Magnetic moments of Ni2Ta2O7 (Ima2)

The starting structure is that of Cd2Nb2O7 (Ima2), with Cd replaced by Ni, and Nb replaced by Ta.

Method
VASP relaxed the atoms and the lattice in PBE+U, with PBE PAW potentials (O, Ni_pv, Ta_pv), a 520 eV cutoff, Gaussian smearing of 0.05 eV, U = 6.2 eV on Ni d and 4×4×4 k-points along the computed cell's own vectors. r2SCAN was run once at that geometry, with no U, from the same starting spins. The spins are collinear and spin–orbit coupling is left out, so no moment has an orbital part. An atom's moment is the part within a sphere round it, so the atoms' moments needn't add up to the cell's. In a test, such moments on V to Ni lay typically 0.2 to 0.4 μB from measured ordered moments. In a test, a search of spin orders like the one below ended with antiparallel spins for three in four known antiferromagnets, and with parallel ones for seven in eight ferromagnets.

Computing times, on virtual CPUs of a shared server
Method | k-points | Work | Runs | Total CPU time
PBE+U (VASP) | 4×4×4 | 1 cell of 22 atoms, relaxed | 6 | 4.1 h
r2SCAN (VASP) | 4×4×4 | 1 cell of 22 atoms, fixed geometry | 1 | 61 min
A total includes any relaxation, mostly from another method's geometry, and further runs for band edges, spin states, other properties or references, whose cells and meshes can differ.

The atoms moved far, or the cell changed much in shape, as it relaxed. So its bonds may not be those of the starting structure. The PBE+U formation energy is against the pure elements, each relaxed by the same method but with no U on Ni. It includes the fitted corrections of Wang et al. (2021) that the Materials Project uses: −0.687 eV for each O and −2.541 eV for each Ni. In a test on known compounds, such values lay typically 0.05 eV per atom from measured enthalpies, and over 0.18 in one case of ten. It doesn't show whether the crystal is stable against other compounds.

Structure
The crystal is orthorhombic (Ima2). Its 22-atom cell in JSON:
{"lattice_angstrom": [[-3.6264, 5.3792, 3.7768], [3.6264, -5.3792, 3.7768], [3.6264, 5.3792, -3.7768]], "species": ["O", "O", "O", "O", "O", "O", "O", "O", "O", "O", "O", "O", "O", "O", "Ni", "Ni", "Ni", "Ni", "Ta", "Ta", "Ta", "Ta"], "fractional": [[0.0894, 0.6707, 0.3311], [0.3864, 0.2112, 0.6752], [0.9643, 0.7781, 0.6862], [0.3166, 0.764, 0.0525], [0.0894, 0.2583, 0.9188], [0.7011, 0.2611, 0.3112], [0.9499, 0.3899, 0.6888], [0.536, 0.7112, 0.3248], [0.9499, 0.7611, 0.06], [0.7115, 0.264, 0.9475], [0.3396, 0.7583, 0.6689], [0.7011, 0.8899, 0.94], [0.3396, 0.1707, 0.0812], [0.0919, 0.2781, 0.3138], [0.4101, 0.4974, 0.4127], [0.4329, 0.4329, 0.0], [0.4329, 0.9329, 0.5], [0.0847, 0.9974, 0.5873], [0.0046, 0.5007, 0.0039], [0.9856, 0.9856, 0.0], [0.9856, 0.4856, 0.5], [0.4967, 0.0007, 0.9961]]}

Spin moments in μB, in the same order of atoms:
PBE+U: 0.00 0.05 0.03 −0.01 0.00 0.00 0.00 0.05 0.00 −0.01 0.00 0.00 0.00 0.03 1.74 −1.80 −1.80 1.74 0.00 0.00 0.00 0.00
r2SCAN: −0.02 0.08 0.05 −0.02 −0.02 0.00 0.00 0.08 0.00 −0.02 −0.02 0.00 −0.02 0.05 1.60 −1.67 −1.67 1.60 0.00 0.00 0.00 0.00

Results
Property | Method and value
Net spin moment of the 22-atom cell | PBE+U gives 0.00 μB, r2SCAN gives 0.00 μB
Formation energy | PBE+U gives −2.442 eV/atom
Volume | PBE+U gives 13.40 Å³ per atom

In PBE+U the state given has antiparallel spins that cancel, and a gap at the computed k-points. Its spins started with sizes of 3 μB on Ni. The crystal was first relaxed from a start with parallel spins, and two other patterns of signs were then tried at that geometry. The lower lay 4 meV per atom of Ni below the first state, so it was relaxed in its turn and is the one given. The first had parallel spins, with a net moment of 8.00 μB for this cell. So small a difference leaves the true order open. The relaxation kept the symmetry of the atoms and their starting spins. Any distortions of under 0.02 Å were then averaged out.